Relaxed structures: YAlSn2

One point defect at a time was put into YAlSn2: Al interstitial; H interstitial. The perfect cell has 32 atoms. Its lattice was held, and the atoms relaxed.

YAlSn2 (P4/mmm), relaxed in r2SCAN (our DFT code):
{"group": "P4/mmm", "cell": {"a": 4.597, "c": 4.479}, "sites": [["Al", "1c", 0.5, 0.5, 0], ["Sn", "2e", 0, 0.5, 0.5], ["Y", "1a", 0, 0, 0]]}

YAlSn2 (P4/mmm), relaxed in PBEsol (our DFT code):
{"group": "P4/mmm", "cell": {"a": 4.544, "c": 4.457}, "sites": [["Al", "1c", 0.5, 0.5, 0], ["Sn", "2e", 0, 0.5, 0.5], ["Y", "1a", 0, 0, 0]]}

YAlSn2 (P4/mmm), relaxed in r2SCAN+D3(BJ)-ATM (our DFT code):
{"group": "P4/mmm", "cell": {"a": 4.578, "c": 4.452}, "sites": [["Al", "1c", 0.5, 0.5, 0], ["Sn", "2e", 0, 0.5, 0.5], ["Y", "1a", 0, 0, 0]]}

YAlSn2 (P4/mmm), relaxed in LDA (CP2K):
{"group": "P4/mmm", "cell": {"a": 4.51, "c": 4.385}, "sites": [["Al", "1c", 0.5, 0.5, 0], ["Sn", "2e", 0, 0.5, 0.5], ["Y", "1a", 0, 0, 0]]}

A neutral Al interstitial in YAlSn2 (P4/mmm), 32-atom cell, relaxed in r2SCAN (our DFT code):
{"group": "I4/mmm", "cell": {"a": 9.195, "c": 17.915}, "sites": [["Al", "2b", 0, 0, 0.5], ["Al", "4e", 0, 0, 0.1289], ["Al", "4e", 0, 0, 0.3491], ["Al", "8g", 0, 0.5, 0.1286], ["Sn", "8i", 0, 0.2359, 0], ["Sn", "8j", 0, 0.2992, 0.5], ["Sn", "16n", 0, 0.2506, 0.245], ["Y", "16m", 0.2434, 0.2434, 0.375]]}

A neutral Al interstitial in YAlSn2 (P4/mmm), 32-atom cell, relaxed in PBEsol (our DFT code):
{"group": "I4/mmm", "cell": {"a": 9.087, "c": 17.828}, "sites": [["Al", "2b", 0, 0, 0.5], ["Al", "4e", 0, 0, 0.1287], ["Al", "4e", 0, 0, 0.3503], ["Al", "8g", 0, 0.5, 0.1298], ["Sn", "8i", 0, 0.2361, 0], ["Sn", "8j", 0, 0.2985, 0.5], ["Sn", "16n", 0, 0.2513, 0.2455], ["Y", "16m", 0.244, 0.244, 0.3752]]}

A neutral Al interstitial in YAlSn2 (P4/mmm), 32-atom cell, relaxed in r2SCAN+D3(BJ)-ATM (our DFT code):
{"group": "I4/mmm", "cell": {"a": 9.156, "c": 17.809}, "sites": [["Al", "2a", 0, 0, 0], ["Al", "4e", 0, 0, 0.1509], ["Al", "4e", 0, 0, 0.3714], ["Al", "8g", 0, 0.5, 0.1288], ["Sn", "8i", 0, 0.2993, 0], ["Sn", "8j", 0, 0.2358, 0.5], ["Sn", "16n", 0, 0.2507, 0.2553], ["Y", "16m", 0.2429, 0.2429, 0.1249]]}

A neutral Al interstitial in YAlSn2 (P4/mmm), 32-atom cell, relaxed in LDA (CP2K):
{"group": "I4/mmm", "cell": {"a": 9.02, "c": 17.541}, "sites": [["Al", "2b", 0, 0, 0.5], ["Al", "4e", 0, 0, 0.128], ["Al", "4e", 0, 0, 0.3492], ["Al", "8g", 0, 0.5, 0.1296], ["Sn", "8i", 0, 0.2361, 0], ["Sn", "8j", 0, 0.2986, 0.5], ["Sn", "16n", 0, 0.2512, 0.2448], ["Y", "16m", 0.243, 0.243, 0.3751]]}

A neutral H interstitial in YAlSn2 (P4/mmm), 32-atom cell, relaxed in r2SCAN (our DFT code):
{"group": "I4/mmm", "cell": {"a": 9.195, "c": 17.915}, "sites": [["Al", "4e", 0, 0, 0.1241], ["Al", "4e", 0, 0, 0.3944], ["Al", "8g", 0, 0.5, 0.1311], ["H", "2b", 0, 0, 0.5], ["Sn", "8i", 0, 0.2461, 0], ["Sn", "8j", 0, 0.2638, 0.5], ["Sn", "16n", 0, 0.2509, 0.2499], ["Y", "16m", 0.2488, 0.2488, 0.3749]]}

A neutral H interstitial in YAlSn2 (P4/mmm), 32-atom cell, relaxed in PBEsol (our DFT code):
{"group": "I4/mmm", "cell": {"a": 9.087, "c": 17.828}, "sites": [["Al", "4e", 0, 0, 0.1247], ["Al", "4e", 0, 0, 0.3875], ["Al", "8g", 0, 0.5, 0.1295], ["H", "2b", 0, 0, 0.5], ["Sn", "8i", 0, 0.2473, 0], ["Sn", "8j", 0, 0.26, 0.5], ["Sn", "16n", 0, 0.2501, 0.2503], ["Y", "16m", 0.2496, 0.2496, 0.3748]]}

A neutral H interstitial in YAlSn2 (P4/mmm), 32-atom cell, relaxed in r2SCAN+D3(BJ)-ATM (our DFT code):
{"group": "I4/mmm", "cell": {"a": 9.156, "c": 17.809}, "sites": [["Al", "4e", 0, 0, 0.1066], ["Al", "4e", 0, 0, 0.3757], ["Al", "8g", 0, 0.5, 0.1307], ["H", "2a", 0, 0, 0], ["Sn", "8i", 0, 0.2634, 0], ["Sn", "8j", 0, 0.2464, 0.5], ["Sn", "16n", 0, 0.2507, 0.25], ["Y", "16m", 0.2489, 0.2489, 0.1251]]}

A neutral H interstitial in YAlSn2 (P4/mmm), 32-atom cell, relaxed in LDA (CP2K):
{"group": "I4/mmm", "cell": {"a": 9.02, "c": 17.541}, "sites": [["Al", "4e", 0, 0, 0.1247], ["Al", "4e", 0, 0, 0.3915], ["Al", "8g", 0, 0.5, 0.1306], ["H", "2b", 0, 0, 0.5], ["Sn", "8i", 0, 0.2465, 0], ["Sn", "8j", 0, 0.2646, 0.5], ["Sn", "16n", 0, 0.2499, 0.2501], ["Y", "16m", 0.2491, 0.2491, 0.3749]]}
